Relaxed structures: Ta2GaC

In Ta2GaC, one Ta atom in 16 was replaced by Li, Pd or La. All runs used one cell of 32 atoms, in which the atoms and the lattice relaxed.

Li substituting for Ta in Ta2GaC (P63/mmc), 1 in 16, relaxed in r2SCAN:
{"group": "P3m1", "cell": {"a": 6.205, "c": 13.559}, "sites": [["C", "1b", "1/3", "2/3", 0.0002], ["C", "1b", "1/3", "2/3", 0.502], ["C", "3d", 0.335, 0.1675, 0.9999], ["C", "3d", 0.3356, 0.1678, 0.5021], ["Ga", "1a", 0, 0, 0.2504], ["Ga", "1c", "2/3", "1/3", 0.7488], ["Ga", "3d", 0.0064, 0.5032, 0.2505], ["Ga", "3d", 0.1624, 0.3249, 0.7483], ["Li", "1a", 0, 0, 0.5882], ["Ta", "1a", 0, 0, 0.9097], ["Ta", "1c", "2/3", "1/3", 0.0928], ["Ta", "1c", "2/3", "1/3", 0.4039], ["Ta", "3d", 0.0005, 0.5002, 0.9091], ["Ta", "3d", 0.165, 0.3301, 0.412], ["Ta", "3d", 0.1665, 0.333, 0.0908], ["Ta", "3d", 0.503, 0.0061, 0.5886]]}

Li substituting for Ta in Ta2GaC (P63/mmc), 1 in 16, relaxed in PBEsol:
{"group": "P3m1", "cell": {"a": 6.175, "c": 13.508}, "sites": [["C", "1b", "1/3", "2/3", 0.0002], ["C", "1b", "1/3", "2/3", 0.5017], ["C", "3d", 0.3346, 0.1673, 0.5022], ["C", "3d", 0.3349, 0.1674, 0], ["Ga", "1a", 0, 0, 0.2503], ["Ga", "1c", "2/3", "1/3", 0.7489], ["Ga", "3d", 0.0052, 0.5026, 0.2504], ["Ga", "3d", 0.1626, 0.3252, 0.7483], ["Li", "1a", 0, 0, 0.5882], ["Ta", "1a", 0, 0, 0.9101], ["Ta", "1c", "2/3", "1/3", 0.0923], ["Ta", "1c", "2/3", "1/3", 0.4048], ["Ta", "3d", 0.0003, 0.5002, 0.9093], ["Ta", "3d", 0.1651, 0.3302, 0.4119], ["Ta", "3d", 0.1665, 0.3331, 0.0907], ["Ta", "3d", 0.5027, 0.0055, 0.5885]]}

Li substituting for Ta in Ta2GaC (P63/mmc), 1 in 16, relaxed in HSE06:
{"group": "P3m1", "cell": {"a": 6.19, "c": 13.604}, "sites": [["C", "1b", "1/3", "2/3", 0.0002], ["C", "1b", "1/3", "2/3", 0.5019], ["C", "3d", 0.3348, 0.1674, 0], ["C", "3d", 0.3356, 0.1678, 0.5022], ["Ga", "1a", 0, 0, 0.2502], ["Ga", "1c", "2/3", "1/3", 0.7489], ["Ga", "3d", 0.0057, 0.5028, 0.2503], ["Ga", "3d", 0.1624, 0.3249, 0.7484], ["Li", "1a", 0, 0, 0.5873], ["Ta", "1a", 0, 0, 0.9101], ["Ta", "1c", "2/3", "1/3", 0.0919], ["Ta", "1c", "2/3", "1/3", 0.4046], ["Ta", "3d", 0.0004, 0.5002, 0.9099], ["Ta", "3d", 0.1651, 0.3302, 0.4126], ["Ta", "3d", 0.1665, 0.333, 0.0902], ["Ta", "3d", 0.503, 0.006, 0.588]]}

Pd substituting for Ta in Ta2GaC (P63/mmc), 1 in 16, relaxed in r2SCAN:
{"group": "P3m1", "cell": {"a": 6.222, "c": 13.54}, "sites": [["C", "1b", "1/3", "2/3", 0.5004], ["C", "1b", "1/3", "2/3", 0.9995], ["C", "3d", 0.3357, 0.1679, 0.9996], ["C", "3d", 0.3418, 0.1709, 0.4979], ["Ga", "1a", 0, 0, 0.2494], ["Ga", "1c", "2/3", "1/3", 0.7483], ["Ga", "3d", 0.009, 0.5045, 0.2495], ["Ga", "3d", 0.1659, 0.3318, 0.7495], ["Pd", "1a", 0, 0, 0.6162], ["Ta", "1a", 0, 0, 0.9114], ["Ta", "1c", "2/3", "1/3", 0.0919], ["Ta", "1c", "2/3", "1/3", 0.4018], ["Ta", "3d", 0.1647, 0.3295, 0.4112], ["Ta", "3d", 0.1667, 0.3334, 0.09], ["Ta", "3d", 0.5002, 0.0005, 0.9084], ["Ta", "3d", 0.5016, 0.0033, 0.5876]]}

Pd substituting for Ta in Ta2GaC (P63/mmc), 1 in 16, relaxed in PBEsol:
{"group": "P3m1", "cell": {"a": 6.193, "c": 13.465}, "sites": [["C", "1b", "1/3", "2/3", 0.5008], ["C", "1b", "1/3", "2/3", 0.9994], ["C", "3d", 0.3358, 0.1679, 0.9995], ["C", "3d", 0.3408, 0.1704, 0.4987], ["Ga", "1a", 0, 0, 0.2496], ["Ga", "1c", "2/3", "1/3", 0.7484], ["Ga", "3d", 0.0072, 0.5036, 0.2497], ["Ga", "3d", 0.164, 0.328, 0.7492], ["Pd", "1a", 0, 0, 0.6091], ["Ta", "1a", 0, 0, 0.9117], ["Ta", "1c", "2/3", "1/3", 0.0914], ["Ta", "1c", "2/3", "1/3", 0.4034], ["Ta", "3d", 0.165, 0.3301, 0.4115], ["Ta", "3d", 0.1667, 0.3335, 0.0899], ["Ta", "3d", 0.5002, 0.0003, 0.9082], ["Ta", "3d", 0.5012, 0.0025, 0.5887]]}

Pd substituting for Ta in Ta2GaC (P63/mmc), 1 in 16, relaxed in HSE06:
{"group": "P3m1", "cell": {"a": 6.202, "c": 13.607}, "sites": [["C", "1b", "1/3", "2/3", 0.4998], ["C", "1b", "1/3", "2/3", 0.9997], ["C", "3d", 0.3355, 0.1678, 0.9996], ["C", "3d", 0.3416, 0.1708, 0.4983], ["Ga", "1a", 0, 0, 0.2491], ["Ga", "1c", "2/3", "1/3", 0.7487], ["Ga", "3d", 0.0081, 0.5041, 0.2491], ["Ga", "3d", 0.1656, 0.3311, 0.7497], ["Pd", "1a", 0, 0, 0.6167], ["Ta", "1a", 0, 0, 0.9121], ["Ta", "1c", "2/3", "1/3", 0.0909], ["Ta", "1c", "2/3", "1/3", 0.402], ["Ta", "3d", 0.1648, 0.3297, 0.4114], ["Ta", "3d", 0.1667, 0.3333, 0.0893], ["Ta", "3d", 0.5001, 0.0002, 0.9095], ["Ta", "3d", 0.5016, 0.0031, 0.5867]]}

La substituting for Ta in Ta2GaC (P63/mmc), 1 in 16, relaxed in r2SCAN:
{"group": "P3m1", "cell": {"a": 6.299, "c": 13.683}, "sites": [["C", "1b", "1/3", "2/3", 0.0025], ["C", "1b", "1/3", "2/3", 0.4961], ["C", "3d", 0.3311, 0.1655, 0.0025], ["C", "3d", 0.3441, 0.172, 0.4911], ["Ga", "1a", 0, 0, 0.2483], ["Ga", "1c", "2/3", "1/3", 0.7472], ["Ga", "3d", 0.0079, 0.5039, 0.2477], ["Ga", "3d", 0.1905, 0.3811, 0.7596], ["La", "1a", 0, 0, 0.614], ["Ta", "1a", 0, 0, 0.908], ["Ta", "1c", "2/3", "1/3", 0.0939], ["Ta", "1c", "2/3", "1/3", 0.3985], ["Ta", "3d", 0.1659, 0.3318, 0.0909], ["Ta", "3d", 0.1662, 0.3323, 0.4063], ["Ta", "3d", 0.5017, 0.0034, 0.9165], ["Ta", "3d", 0.5028, 0.0055, 0.5826]]}

La substituting for Ta in Ta2GaC (P63/mmc), 1 in 16, relaxed in PBEsol:
{"group": "P3m1", "cell": {"a": 6.264, "c": 13.629}, "sites": [["C", "1b", "1/3", "2/3", 0.0026], ["C", "1b", "1/3", "2/3", 0.496], ["C", "3d", 0.3312, 0.1656, 0.0025], ["C", "3d", 0.3432, 0.1716, 0.4915], ["Ga", "1a", 0, 0, 0.2483], ["Ga", "1c", "2/3", "1/3", 0.7475], ["Ga", "3d", 0.0068, 0.5034, 0.2477], ["Ga", "3d", 0.1894, 0.3787, 0.7593], ["La", "1a", 0, 0, 0.6128], ["Ta", "1a", 0, 0, 0.9091], ["Ta", "1c", "2/3", "1/3", 0.0932], ["Ta", "1c", "2/3", "1/3", 0.3993], ["Ta", "3d", 0.166, 0.3321, 0.0908], ["Ta", "3d", 0.1662, 0.3325, 0.4064], ["Ta", "3d", 0.5015, 0.003, 0.9163], ["Ta", "3d", 0.5024, 0.0047, 0.5827]]}

La substituting for Ta in Ta2GaC (P63/mmc), 1 in 16, relaxed in HSE06:
{"group": "P3m1", "cell": {"a": 6.28, "c": 13.737}, "sites": [["C", "1b", "1/3", "2/3", 0.0023], ["C", "1b", "1/3", "2/3", 0.4962], ["C", "3d", 0.3312, 0.1656, 0.0026], ["C", "3d", 0.344, 0.172, 0.4914], ["Ga", "1a", 0, 0, 0.2482], ["Ga", "1c", "2/3", "1/3", 0.7474], ["Ga", "3d", 0.0071, 0.5035, 0.2477], ["Ga", "3d", 0.1883, 0.3765, 0.7598], ["La", "1a", 0, 0, 0.6119], ["Ta", "1a", 0, 0, 0.9091], ["Ta", "1c", "2/3", "1/3", 0.0931], ["Ta", "1c", "2/3", "1/3", 0.3991], ["Ta", "3d", 0.1659, 0.3318, 0.0902], ["Ta", "3d", 0.1662, 0.3323, 0.407], ["Ta", "3d", 0.5017, 0.0034, 0.917], ["Ta", "3d", 0.5029, 0.0058, 0.5821]]}
